Relaxed structures: Sc3BiTe2

The outermost plane of Te on both faces of a (001) film of Sc3BiTe2 was replaced by S or Se. The film has 12 atoms in its cell. They relaxed, at the in-plane lattice that an earlier step gave it.

A (001) film of Sc3BiTe2, about 12 Å thick (on the ordered crystal's own axes), relaxed in PBEsol:
12
Lattice="5.8448 0 0 0 4.139 0 0 0 23.3851" pbc="T T F"
Te 0 0 6.324
Sc 2.922 0 6.84
Sc 0 2.07 8.4
Bi 2.922 2.07 8.748
Te 0 0 10.528
Sc 2.922 0 10.835
Sc 0 2.07 12.55
Te 2.922 2.07 12.858
Bi 0 0 14.637
Sc 2.922 0 14.985
Sc 0 2.07 16.546
Te 2.922 2.07 17.062

A (001) film of Sc3BiTe2, about 12 Å thick (on the ordered crystal's own axes), relaxed in r2SCAN:
12
Lattice="5.8448 0 0 0 4.139 0 0 0 23.3851" pbc="T T F"
Te 0 0 6.197
Sc 2.922 0 6.737
Sc 0 2.07 8.305
Bi 2.922 2.07 8.666
Te 0 0 10.521
Sc 2.922 0 10.776
Sc 0 2.07 12.609
Te 2.922 2.07 12.864
Bi 0 0 14.719
Sc 2.922 0 15.08
Sc 0 2.07 16.649
Te 2.922 2.07 17.189

A (001) film of Sc3BiTe2, about 12 Å thick (on the ordered crystal's own axes), with S for the outermost Te, relaxed in PBEsol:
12
Lattice="5.8448 0 0 0 4.139 0 0 0 23.7382" pbc="T T F"
S 0 0 6.819
Sc 2.922 0 7.079
Sc 0 2.07 8.272
Bi 2.922 2.07 8.976
Te 0 0 10.611
Sc 2.922 0 11.082
Sc 0 2.07 12.656
Te 2.922 2.07 13.127
Bi 0 0 14.762
Sc 2.922 0 15.466
Sc 0 2.07 16.66
S 2.922 2.07 16.919

A (001) film of Sc3BiTe2, about 12 Å thick (on the ordered crystal's own axes), with S for the outermost Te, relaxed in r2SCAN:
12
Lattice="5.8448 0 0 0 4.139 0 0 0 23.7382" pbc="T T F"
S 0 0 6.712
Sc 2.922 0 6.948
Sc 0 2.07 8.184
Bi 2.922 2.07 8.873
Te 0 0 10.629
Sc 2.922 0 11.008
Sc 0 2.07 12.731
Te 2.922 2.07 13.109
Bi 0 0 14.865
Sc 2.922 0 15.554
Sc 0 2.07 16.79
S 2.922 2.07 17.026

A (001) film of Sc3BiTe2, about 12 Å thick (on the ordered crystal's own axes), with Se for the outermost Te, relaxed in PBEsol:
12
Lattice="5.8448 0 0 0 4.139 0 0 0 23.7382" pbc="T T F"
Se 0 0 6.709
Sc 2.922 0 7.052
Sc 0 2.07 8.421
Bi 2.922 2.07 8.954
Te 0 0 10.653
Sc 2.922 0 11.048
Sc 0 2.07 12.69
Te 2.922 2.07 13.085
Bi 0 0 14.784
Sc 2.922 0 15.317
Sc 0 2.07 16.686
Se 2.922 2.07 17.03

A (001) film of Sc3BiTe2, about 12 Å thick (on the ordered crystal's own axes), with Se for the outermost Te, relaxed in r2SCAN:
12
Lattice="5.8448 0 0 0 4.139 0 0 0 23.7382" pbc="T T F"
Se 0 0 6.601
Sc 2.922 0 6.933
Sc 0 2.07 8.335
Bi 2.922 2.07 8.859
Te 0 0 10.661
Sc 2.922 0 10.978
Sc 0 2.07 12.76
Te 2.922 2.07 13.078
Bi 0 0 14.879
Sc 2.922 0 15.403
Sc 0 2.07 16.806
Se 2.922 2.07 17.137
